Relaxed structures from a DFT study of Cu on Cd's site in CdS (F-43m)

They can include metastable forms and reference structures, such as a clean host or a free molecule. Learned potentials proposed many of the starting structures, and made any amorphous part.

A periodic cell (Cd26CuS27, charge -1), relaxed in r2SCAN:
54
Lattice="-8.8163 0 8.8163 0 8.8163 8.8163 -8.8163 8.8163 0" pbc="T T T"
S -4.407 4.405 4.408
S -7.347 7.345 4.396
S -10.283 10.283 4.402
Cd -5.881 5.89 5.88
Cd -8.814 8.818 5.867
Cd -11.75 11.758 5.882
S -7.347 4.396 7.345
S -10.285 7.341 7.346
S -4.396 7.345 7.349
S -13.231 10.281 7.347
S -7.343 10.283 7.345
S -10.282 13.231 7.35
Cu -8.809 0.015 8.818
Cd -8.817 5.869 8.816
Cd -11.764 8.819 8.817
Cd -5.868 8.819 8.816
Cd -8.815 11.766 8.816
Cd -14.75 11.706 8.853
Cd -11.701 14.754 8.859
S -16.288 10.168 10.159
S -10.171 16.275 10.175
S -10.287 4.396 10.289
S -13.236 7.347 10.286
S -7.347 7.341 10.287
S -10.288 10.284 10.289
S -4.399 10.281 10.288
S -13.226 13.22 10.268
S -7.347 13.23 10.284
Cd -14.753 8.871 11.697
Cd -17.59 11.707 11.7
Cd -8.856 14.749 11.701
Cd -11.698 17.599 11.701
Cd -11.751 5.892 11.753
Cd -8.819 8.819 11.764
Cd -11.769 11.768 11.766
Cd -5.884 11.755 11.751
Cd -14.687 14.688 11.761
S -10.285 7.349 13.24
S -13.225 10.262 13.227
S -7.349 10.281 13.234
S -16.18 13.222 13.225
S -10.267 13.217 13.227
S -13.222 16.172 13.223
Cd -14.683 11.77 14.683
Cd -11.761 14.688 14.685
Cd -17.593 14.755 14.749
Cd -14.745 17.599 14.742
Cd -11.698 8.874 14.755
Cd -8.864 11.703 14.752
S -13.22 13.22 16.182
S -10.155 10.161 16.297
S -16.272 16.28 16.275
Cd -11.7 11.704 17.591
Cd -14.747 14.753 17.59

A periodic cell (Cd26CuS27, charge +1, atomic moments summing to 1.5 μB), relaxed in r2SCAN:
54
Lattice="-8.8163 0 8.8163 0 8.8163 8.8163 -8.8163 8.8163 0" pbc="T T T"
Cu -8.814 8.813 0.001
Cd -2.907 0.009 2.91
Cd -8.816 5.922 2.91
Cd -2.937 5.875 2.937
S -4.407 4.397 4.409
S -7.341 7.344 4.412
S -10.277 10.281 4.409
Cd -5.909 0.01 5.904
Cd -2.936 2.947 5.881
Cd -11.756 5.881 5.878
Cd -5.879 5.875 5.881
Cd -8.81 8.816 5.884
S -10.287 7.344 7.346
S -4.405 7.347 7.343
S -7.342 10.284 7.344
S -7.359 4.388 7.357
S -13.225 10.28 7.354
S -10.275 13.232 7.357
Cd -14.726 5.926 8.815
Cd -8.817 5.891 8.816
Cd -2.904 5.928 8.816
Cd -11.749 8.816 8.822
Cd -5.882 8.818 8.812
Cd -14.73 11.721 8.825
Cd -8.814 11.748 8.817
S -16.275 10.13 10.174
S -10.158 16.295 10.169
S -10.275 4.388 10.275
S -13.223 7.345 10.292
S -7.345 7.344 10.287
S -10.289 10.284 10.289
S -4.403 10.279 10.28
S -13.223 13.226 10.27
S -7.353 13.229 10.279
Cd -14.718 8.837 11.735
Cd -8.821 8.818 11.748
Cd -17.621 11.721 11.721
Cd -5.877 5.883 11.755
Cd -11.755 11.764 11.756
Cd -5.881 11.76 11.75
S -10.289 7.349 13.226
S -13.226 10.279 13.224
S -7.354 10.28 13.227
S -16.177 13.226 13.227
S -10.272 13.226 13.222
S -13.224 16.175 13.224
Cd -8.816 5.928 14.724
Cd -11.729 8.846 14.719
Cd -8.837 11.719 14.726
Cd -14.692 11.765 14.695
S -13.226 13.226 16.18
S -10.168 10.133 16.279
S -16.282 16.297 16.287
Cd -11.72 11.718 17.614

A periodic cell (Cd26CuS27, atomic moments summing to 0.8 μB), relaxed in r2SCAN:
54
Lattice="-8.8163 0 8.8163 0 8.8163 8.8163 -8.8163 8.8163 0" pbc="T T T"
Cu -8.805 8.805 0.007
S -4.413 4.402 4.406
S -7.346 7.352 4.395
S -10.275 10.283 4.391
Cd -2.947 2.931 5.87
Cd -5.877 5.899 5.872
Cd -8.813 8.82 5.871
S -7.351 4.412 7.343
S -10.291 7.352 7.342
S -4.395 7.356 7.34
S -7.343 10.285 7.34
S -10.29 13.209 7.341
S -13.246 10.284 7.356
Cd -5.934 2.925 8.843
Cd -8.82 5.89 8.812
Cd -2.897 5.92 8.814
Cd -11.763 8.821 8.817
Cd -5.877 8.819 8.807
Cd -8.819 11.753 8.814
Cd -5.924 14.73 8.806
S -16.29 10.177 10.164
S -10.149 16.255 10.151
S -10.29 4.416 10.284
S -13.245 7.357 10.284
S -7.349 7.351 10.284
S -10.296 10.287 10.288
S -4.392 10.281 10.268
S -13.224 13.237 10.27
S -7.347 13.208 10.287
Cd -8.792 2.926 11.702
Cd -2.884 8.815 11.695
Cd -14.746 8.874 11.711
Cd -8.826 14.73 11.715
Cd -11.769 5.903 11.752
Cd -5.875 5.891 11.757
Cd -8.828 8.819 11.753
Cd -5.874 11.746 11.753
Cd -11.769 11.771 11.757
S -10.293 7.354 13.233
S -13.225 10.277 13.226
S -7.362 10.281 13.234
S -16.176 13.236 13.224
S -10.276 13.233 13.222
S -13.226 16.195 13.223
Cd -8.815 5.919 14.728
Cd -5.941 8.817 14.745
Cd -11.703 8.877 14.741
Cd -8.852 11.733 14.738
Cd -14.691 11.772 14.687
Cd -11.765 14.704 14.686
S -13.225 13.232 16.177
S -10.151 10.171 16.286
S -16.302 16.255 16.294
Cd -11.698 11.73 17.593

A periodic cell (Cd63CuS64, charge -1), relaxed in r2SCAN:
128
Lattice="-11.755 0 11.755 0 11.755 11.755 -11.755 11.755 0" pbc="T T T"
Cd -5.861 2.932 2.93
Cd -8.826 5.896 2.929
S -4.41 4.409 4.411
S -7.345 7.344 4.41
S -10.287 10.286 4.394
S -13.223 13.224 4.396
Cd -8.826 2.932 5.894
Cd -2.929 2.933 5.861
Cd -5.878 5.881 5.878
Cd -8.826 8.83 5.86
Cd -11.755 11.757 5.851
S -7.344 4.409 7.345
S -10.278 7.345 7.345
S -4.41 7.344 7.346
S -13.222 10.285 7.345
S -7.345 10.278 7.345
S -16.163 13.23 7.346
S -10.287 13.221 7.345
S -13.231 16.164 7.346
Cd -5.893 2.933 8.825
Cd -8.826 5.865 8.824
Cd -2.929 5.897 8.826
Cd -11.755 8.813 8.811
Cd -5.861 8.83 8.825
Cd -14.699 11.756 8.811
Cd -8.811 11.757 8.811
Cd -11.755 14.7 8.81
S -10.287 4.397 10.284
S -13.223 7.343 10.287
S -7.345 7.345 10.277
S -16.165 10.285 10.287
S -10.284 10.282 10.284
S -4.395 10.286 10.288
S -19.113 13.223 10.284
S -13.226 13.224 10.284
S -7.344 13.221 10.288
S -16.164 16.164 10.279
S -10.287 16.163 10.287
S -13.224 19.115 10.287
Cu -11.747 0.029 11.757
Cd -11.756 5.854 11.755
Cd -5.879 5.88 11.76
Cd -14.699 8.813 11.755
Cd -8.812 8.813 11.755
Cd -17.659 11.757 11.754
Cd -11.755 11.757 11.755
Cd -5.852 11.757 11.756
Cd -20.644 14.626 11.787
Cd -14.7 14.7 11.755
Cd -8.811 14.7 11.755
Cd -11.755 17.66 11.754
Cd -14.623 20.647 11.793
S -22.161 13.106 13.105
S -13.099 22.163 13.102
S -13.225 4.398 13.225
S -16.165 7.346 13.233
S -10.287 7.343 13.223
S -19.115 10.286 13.224
S -13.226 10.283 13.226
S -7.345 10.285 13.223
S -16.166 13.221 13.223
S -10.284 13.224 13.226
S -4.396 13.223 13.226
S -19.121 16.144 13.204
S -13.223 16.163 13.223
S -7.345 16.163 13.232
S -16.147 19.116 13.206
S -10.284 19.114 13.223
Cd -20.643 11.797 14.622
Cd -23.475 14.628 14.622
Cd -11.792 20.644 14.622
Cd -14.619 23.477 14.62
Cd -14.686 5.866 14.686
Cd -17.65 8.831 14.685
Cd -11.755 8.813 14.698
Cd -14.7 11.758 14.699
Cd -8.812 11.756 14.699
Cd -17.649 14.695 14.691
Cd -11.756 14.7 14.699
Cd -20.573 17.62 14.691
Cd -14.693 17.649 14.692
Cd -17.618 20.575 14.692
S -19.12 13.205 16.146
S -22.059 16.145 16.146
S -13.206 19.115 16.148
S -16.146 22.058 16.146
S -13.232 7.346 16.166
S -16.165 10.279 16.166
S -10.288 10.285 16.165
S -13.223 13.221 16.166
S -7.346 13.23 16.165
S -16.162 16.159 16.16
S -10.279 16.163 16.165
S -19.104 19.102 16.16
Cd -11.749 5.881 17.632
Cd -17.633 11.767 17.633
Cd -5.877 11.752 17.631
Cd -20.573 14.695 17.617
Cd -14.694 14.695 17.647
Cd -17.633 17.634 17.632
Cd -11.762 17.633 17.634
Cd -20.573 20.575 17.646
Cd -14.692 20.575 17.617
Cd -14.686 8.831 17.65
Cd -11.756 11.757 17.658
S -13.225 10.287 19.116
S -16.145 13.205 19.122
S -10.286 13.224 19.114
S -13.205 16.142 19.121
S -19.104 16.16 19.105
S -22.059 19.118 19.119
S -16.16 19.102 19.104
S -19.117 22.058 19.117
Cd -14.622 11.799 20.646
Cd -11.794 14.623 20.646
Cd -17.618 14.695 20.573
Cd -20.573 17.65 20.572
Cd -14.693 17.62 20.573
Cd -23.474 20.648 20.643
Cd -17.647 20.575 20.572
Cd -20.643 23.476 20.641
S -16.144 16.143 22.061
S -19.117 19.116 22.059
S -13.1 13.1 22.169
S -22.161 22.164 22.164
Cd -14.621 14.624 23.476
Cd -17.631 17.634 23.504
Cd -20.641 20.646 23.472

A periodic cell (Cd63CuS64, atomic moments summing to 0.8 μB), relaxed in r2SCAN:
128
Lattice="-11.755 0 11.755 0 11.755 11.755 -11.755 11.755 0" pbc="T T T"
Cd -8.867 8.857 0.01
Cu -11.743 11.746 0.008
Cd -8.812 5.873 2.941
Cd -5.891 8.828 2.936
Cd -11.743 8.852 2.896
Cd -14.611 11.752 2.857
S -4.407 4.403 4.405
S -7.346 7.341 4.409
S -10.282 10.29 4.401
S -13.208 13.221 4.389
Cd -2.933 2.931 5.863
Cd -5.879 5.876 5.875
Cd -14.687 8.824 5.869
Cd -8.816 8.825 5.868
Cd -2.942 8.826 5.885
Cd -11.749 11.755 5.869
S -7.35 4.403 7.347
S -10.283 7.348 7.342
S -4.411 7.341 7.344
S -13.221 10.288 7.346
S -7.344 10.285 7.344
S -16.166 13.221 7.345
S -10.284 13.223 7.344
S -13.225 16.156 7.34
Cd -5.894 2.93 8.823
Cd -14.694 5.88 8.816
Cd -8.819 5.879 8.817
Cd -2.944 5.874 8.811
Cd -17.642 8.825 8.824
Cd -11.752 8.819 8.813
Cd -5.867 8.827 8.815
Cd -14.694 11.756 8.817
Cd -8.814 11.757 8.812
Cd -11.756 14.693 8.812
Cd -8.821 17.64 8.82
Cd -0.014 8.855 8.857
S -10.292 4.409 10.287
S -7.342 7.349 10.281
S -13.227 7.352 10.284
S -16.165 10.289 10.289
S -10.284 10.287 10.283
S -4.395 10.293 10.28
S -19.125 13.221 10.303
S -13.224 13.223 10.286
S -7.345 13.223 10.282
S -16.17 16.156 10.284
S -10.285 16.155 10.284
S -13.225 19.085 10.283
Cd -14.626 2.901 11.725
Cd -8.816 8.819 11.75
Cd -2.887 8.86 11.742
Cd -5.869 11.755 11.746
Cd -8.882 2.907 11.78
Cd -11.757 5.884 11.753
Cd -5.877 5.884 11.759
Cd -14.697 8.82 11.757
Cd -17.644 11.755 11.762
Cd -11.756 11.756 11.754
Cd -14.698 14.693 11.754
Cd -8.814 14.692 11.753
Cd -11.756 17.627 11.754
S -22.163 13.113 13.114
S -13.062 22.119 13.074
S -13.222 4.41 13.22
S -16.17 7.35 13.227
S -10.286 7.351 13.224
S -19.117 10.293 13.229
S -13.227 10.287 13.225
S -7.346 10.288 13.219
S -16.168 13.223 13.225
S -10.287 13.223 13.223
S -4.385 13.22 13.205
S -19.122 16.147 13.213
S -13.226 16.155 13.225
S -7.341 16.155 13.224
S -16.134 19.129 13.207
S -10.286 19.084 13.225
Cd -11.732 2.912 14.637
Cd -20.629 11.791 14.644
Cd -14.695 5.88 14.69
Cd -8.818 5.882 14.692
Cd -11.76 8.819 14.693
Cd -5.869 8.825 14.684
Cd -14.7 11.757 14.695
Cd -8.818 11.756 14.69
Cd -17.641 14.696 14.693
Cd -11.757 14.692 14.695
Cd -5.862 14.685 14.683
Cd -14.69 17.64 14.687
S -19.121 13.213 16.145
S -22.05 16.15 16.146
S -13.21 19.124 16.138
S -16.121 22.063 16.121
S -13.23 7.349 16.166
S -16.168 10.286 16.164
S -10.29 10.287 16.161
S -13.229 13.223 16.163
S -7.345 13.221 16.162
S -16.162 16.166 16.16
S -10.286 16.156 16.168
S -19.099 19.113 16.164
Cd -11.752 5.884 17.632
Cd -8.825 8.825 17.639
Cd -17.632 11.768 17.633
Cd -11.764 11.754 17.636
Cd -20.571 14.696 17.626
Cd -14.695 14.696 17.638
Cd -8.824 14.686 17.643
Cd -17.633 17.636 17.632
Cd -11.76 17.637 17.631
Cd -17.634 23.499 17.631
S -13.23 10.291 19.108
S -16.142 13.212 19.122
S -10.303 13.22 19.117
S -13.215 16.148 19.119
S -19.103 16.166 19.104
S -22.055 19.125 19.127
S -16.166 19.112 19.101
S -19.144 22.063 19.143
Cd -14.634 11.793 20.625
Cd -17.625 14.695 20.57
Cd -11.783 14.66 20.627
Cd -8.9 11.754 20.65
S -16.142 16.144 22.052
S -19.13 19.126 22.057
S -13.095 13.106 22.158
S -22.2 22.118 22.189
Cd -17.633 17.636 23.504

A periodic cell (Cd26CuS27, charge -1), relaxed in HSE06:
54
Lattice="-8.8163 0 8.8163 0 8.8163 8.8163 -8.8163 8.8163 0" pbc="T T T"
Cd -5.88 2.944 2.937
S -4.407 4.406 4.409
S -7.345 7.342 4.401
S -10.286 10.284 4.407
Cd -2.936 2.945 5.879
Cd -5.878 5.888 5.878
Cd -8.815 8.82 5.865
S -7.344 4.402 7.344
S -10.286 7.342 7.347
S -4.401 7.342 7.347
S -13.225 10.284 7.344
S -7.345 10.283 7.347
S -10.285 13.226 7.347
Cu -8.81 0.015 8.816
Cd -8.816 5.869 8.816
Cd -11.768 8.821 8.816
Cd -5.866 8.82 8.816
Cd -14.748 11.707 8.848
Cd -8.817 11.771 8.816
Cd -11.703 14.751 8.853
S -16.265 10.186 10.183
S -10.192 16.254 10.195
S -10.288 4.403 10.291
S -13.229 7.344 10.288
S -7.346 7.342 10.288
S -10.286 10.283 10.287
S -4.404 10.283 10.29
S -13.226 13.219 10.269
S -7.344 13.225 10.287
Cd -14.749 8.864 11.7
Cd -17.597 11.709 11.702
Cd -8.853 14.748 11.703
Cd -11.702 17.605 11.703
Cd -11.755 5.889 11.755
Cd -8.818 8.821 11.768
Cd -11.766 11.769 11.764
Cd -14.686 14.69 11.763
S -10.288 7.343 13.232
S -13.223 10.264 13.227
S -7.343 10.284 13.228
S -16.179 13.22 13.224
S -10.268 13.217 13.228
S -13.222 16.174 13.224
Cd -8.855 11.704 14.749
Cd -14.685 11.77 14.684
Cd -11.763 14.689 14.685
Cd -17.597 14.753 14.746
Cd -14.743 17.605 14.742
Cd -11.7 8.865 14.751
S -13.22 13.218 16.181
S -10.18 10.181 16.273
S -16.252 16.255 16.255
Cd -11.702 11.707 17.599
Cd -14.743 14.751 17.595

A periodic cell (Cd26CuS27, net moment 1 μB), relaxed in HSE06:
54
Lattice="-8.8163 0 8.8163 0 8.8163 8.8163 -8.8163 8.8163 0" pbc="T T T"
Cd -8.793 5.881 2.919
Cd -2.951 5.879 2.94
S -4.409 4.383 4.411
S -7.339 7.34 4.406
S -10.277 10.269 4.394
Cd -5.871 5.878 5.879
Cd -0.018 5.88 5.893
Cd -8.813 8.812 5.876
Cd -11.771 11.723 5.874
S -7.347 4.4 7.349
S -10.287 7.341 7.348
S -4.392 7.342 7.344
S -7.339 10.273 7.342
S -10.289 13.187 7.34
S -13.253 10.262 7.359
Cd -8.818 5.878 8.818
Cd -11.764 8.809 8.821
Cd -5.87 8.813 8.811
Cd -14.734 11.736 8.841
Cd -8.816 11.74 8.814
Cd -11.72 14.707 8.798
Cd -5.904 14.697 8.822
Cu -8.802 17.588 8.827
S -16.266 10.192 10.197
S -10.132 16.212 10.152
S -10.288 4.401 10.288
S -13.242 7.339 10.288
S -7.344 7.342 10.285
S -10.29 10.271 10.287
S -4.383 10.266 10.277
S -13.216 13.228 10.275
S -7.34 13.186 10.29
Cd -8.8 2.924 11.723
Cd -14.732 8.85 11.723
Cd -11.693 17.618 11.699
Cd -5.87 5.884 11.754
Cd -8.822 8.81 11.756
Cd -5.868 11.724 11.762
Cd -11.759 11.759 11.756
S -10.29 7.337 13.23
S -13.217 10.269 13.227
S -7.356 10.264 13.242
S -16.165 13.226 13.225
S -10.277 13.224 13.221
S -13.222 16.185 13.222
Cd -11.707 8.852 14.733
Cd -8.837 11.735 14.728
Cd -14.686 11.758 14.685
Cd -11.759 14.7 14.686
Cd -14.757 17.61 14.748
S -13.222 13.222 16.168
S -10.175 10.191 16.262
S -16.308 16.203 16.297
Cd -11.711 11.731 17.606

A periodic cell (Cd26CuS27, charge +1, net moment 2 μB), relaxed in HSE06:
54
Lattice="-8.8163 0 8.8163 0 8.8163 8.8163 -8.8163 8.8163 0" pbc="T T T"
Cd -2.933 0.032 2.936
Cd -5.878 2.951 2.936
Cd -8.816 5.924 2.91
Cd -2.938 5.873 2.938
Cd -5.875 8.807 2.942
Cd -8.811 11.717 2.907
S -4.406 4.396 4.41
S -7.346 7.337 4.418
S -10.277 10.28 4.417
Cd -5.882 0.033 5.88
Cd -2.937 2.951 5.88
Cd -11.755 5.879 5.879
Cd -5.877 5.873 5.88
Cd -8.81 8.817 5.888
Cd -2.938 8.817 5.877
S -10.286 7.34 7.347
S -4.411 7.34 7.349
S -7.344 10.287 7.348
S -7.354 4.386 7.353
S -13.217 10.279 7.355
S -10.28 13.23 7.351
Cu -8.817 0.012 8.815
Cd -14.724 5.926 8.817
Cd -8.817 5.887 8.816
Cd -2.902 5.931 8.818
Cd -11.747 8.818 8.822
Cd -5.885 8.818 8.811
Cd -14.726 11.717 8.82
Cd -8.816 11.758 8.816
S -16.246 10.1 10.202
S -10.189 16.324 10.207
S -10.278 4.387 10.28
S -13.215 7.338 10.286
S -7.346 7.34 10.287
S -10.286 10.287 10.287
S -4.412 10.279 10.279
S -13.225 13.225 10.263
S -7.348 13.227 10.284
Cd -8.822 8.818 11.745
Cd -5.879 5.879 11.753
Cd -11.754 11.771 11.751
S -10.284 7.339 13.219
S -13.225 10.291 13.224
S -7.354 10.281 13.218
S -16.184 13.225 13.224
S -10.268 13.225 13.224
S -13.224 16.163 13.225
Cd -8.815 5.932 14.728
Cd -8.83 11.72 14.722
Cd -14.697 11.772 14.696
S -10.207 10.12 16.243
S -13.224 13.225 16.182
S -16.242 16.325 16.259
Cd -11.725 11.721 17.621

A periodic cell (Cd26CuS27, charge -1), relaxed in DD-RSH-CAM:
54
Lattice="-8.8163 0 8.8163 0 8.8163 8.8163 -8.8163 8.8163 0" pbc="T T T"
Cd -5.878 2.944 2.938
S -4.407 4.406 4.409
S -7.344 7.342 4.403
S -10.286 10.285 4.408
Cd -2.937 2.946 5.878
Cd -5.878 5.887 5.877
Cd -8.815 8.82 5.865
S -7.343 4.404 7.343
S -10.286 7.343 7.347
S -4.403 7.342 7.347
S -13.224 10.286 7.343
S -7.345 10.283 7.347
S -10.286 13.225 7.346
Cu -8.81 0.013 8.817
Cd -8.817 5.869 8.816
Cd -11.768 8.82 8.816
Cd -5.866 8.82 8.816
Cd -14.744 11.71 8.846
Cd -8.817 11.771 8.816
Cd -11.707 14.747 8.851
S -16.252 10.201 10.197
S -10.207 16.241 10.21
S -10.288 4.406 10.291
S -13.227 7.344 10.289
S -7.346 7.343 10.288
S -10.286 10.283 10.287
S -4.406 10.284 10.29
S -13.226 13.219 10.27
S -7.343 13.224 10.287
Cd -14.746 8.861 11.703
Cd -17.6 11.712 11.705
Cd -8.85 14.744 11.707
Cd -11.706 17.607 11.708
Cd -11.756 5.888 11.756
Cd -8.818 8.821 11.768
Cd -11.766 11.768 11.763
Cd -14.686 14.69 11.762
S -10.288 7.343 13.23
S -13.223 10.265 13.227
S -7.343 10.286 13.226
S -16.178 13.221 13.224
S -10.269 13.217 13.228
S -13.222 16.173 13.224
Cd -11.703 8.861 14.748
Cd -8.852 11.708 14.746
Cd -14.685 11.769 14.685
Cd -17.6 14.749 14.742
Cd -11.762 14.689 14.685
Cd -14.739 17.607 14.738
S -13.22 13.218 16.18
S -16.237 16.241 16.241
S -10.194 10.196 16.26
Cd -11.705 11.71 17.602
Cd -14.739 14.747 17.598

A periodic cell (Cd26CuS27, net moment 1 μB), relaxed in DD-RSH-CAM:
54
Lattice="-8.8163 0 8.8163 0 8.8163 8.8163 -8.8163 8.8163 0" pbc="T T T"
Cd -8.798 5.879 2.921
Cd -2.953 5.877 2.942
S -4.409 4.382 4.411
S -7.342 7.339 4.407
S -10.28 10.269 4.398
Cd -8.825 2.925 5.899
Cd -5.869 5.877 5.878
Cd -0.014 5.878 5.892
Cd -8.815 8.813 5.877
Cd -11.77 11.723 5.875
S -10.288 7.341 7.347
S -4.394 7.34 7.346
S -7.339 10.273 7.342
S -10.29 13.188 7.34
S -7.347 4.404 7.35
S -13.249 10.262 7.356
Cd -11.724 2.922 8.802
Cd -5.905 2.926 8.829
Cd -8.818 5.883 8.818
Cd -11.763 8.81 8.819
Cd -5.872 8.813 8.813
Cd -8.816 11.741 8.814
Cd -11.722 14.704 8.804
Cd -5.901 14.694 8.818
Cu -8.806 17.566 8.827
S -16.256 10.206 10.202
S -10.172 16.208 10.19
S -10.287 4.405 10.287
S -13.24 7.338 10.286
S -7.343 7.342 10.285
S -10.29 10.271 10.287
S -4.387 10.266 10.28
S -13.219 13.227 10.277
S -7.34 13.187 10.29
Cd -8.811 2.929 11.735
Cd -14.724 8.839 11.731
Cd -11.71 17.616 11.715
Cd -5.868 5.888 11.756
Cd -8.82 8.811 11.755
Cd -5.868 11.724 11.762
Cd -11.756 11.761 11.753
S -10.288 7.336 13.228
S -13.217 10.273 13.227
S -7.353 10.264 13.238
S -16.163 13.224 13.222
S -10.28 13.222 13.225
S -13.222 16.176 13.221
Cd -11.715 8.839 14.726
Cd -14.689 11.76 14.688
Cd -11.761 14.704 14.684
Cd -14.739 17.609 14.731
S -13.218 13.22 16.165
S -10.184 10.206 16.253
S -16.269 16.202 16.26

A periodic cell (Cd26CuS27, charge +1, net moment 2 μB), relaxed in DD-RSH-CAM:
54
Lattice="-8.8163 0 8.8163 0 8.8163 8.8163 -8.8163 8.8163 0" pbc="T T T"
Cu -8.81 8.817 0.006
Cd -2.929 0.016 2.931
Cd -5.89 2.963 2.926
Cd -8.833 5.926 2.914
Cd -5.885 8.817 2.932
S -4.407 4.399 4.409
S -7.342 7.337 4.417
S -10.283 10.285 4.418
Cd -5.886 0.017 5.885
Cd -5.885 5.865 5.888
Cd -8.813 8.821 5.881
Cd -11.741 11.78 5.891
S -10.284 7.338 7.348
S -4.413 7.339 7.344
S -13.214 10.285 7.348
S -7.344 10.284 7.346
S -7.358 4.375 7.357
S -10.27 13.249 7.361
Cd -14.719 5.928 8.8
Cd -8.817 5.878 8.816
Cd -2.912 5.928 8.834
Cd -11.753 8.822 8.819
Cd -5.879 8.822 8.814
Cd -14.72 11.719 8.832
Cd -8.815 11.764 8.816
S -16.231 10.159 10.217
S -10.215 16.273 10.22
S -10.275 4.375 10.276
S -13.216 7.337 10.291
S -7.347 7.339 10.285
S -10.287 10.284 10.287
S -4.415 10.286 10.286
S -13.225 13.219 10.271
S -7.358 13.248 10.274
Cd -11.745 5.866 11.747
Cd -17.616 11.719 11.729
Cd -5.876 5.879 11.756
Cd -8.819 8.822 11.752
Cd -11.757 11.772 11.755
S -10.288 7.34 13.22
S -13.225 10.277 13.224
S -7.348 10.286 13.217
S -16.177 13.219 13.223
S -10.272 13.22 13.225
S -13.224 16.165 13.225
Cd -8.798 5.928 14.719
Cd -11.748 8.822 14.701
Cd -8.837 11.72 14.718
Cd -14.693 11.773 14.693
Cd -11.758 14.696 14.692
S -10.216 10.163 16.233
S -13.223 13.22 16.179
S -16.229 16.274 16.233
Cd -11.73 11.72 17.613
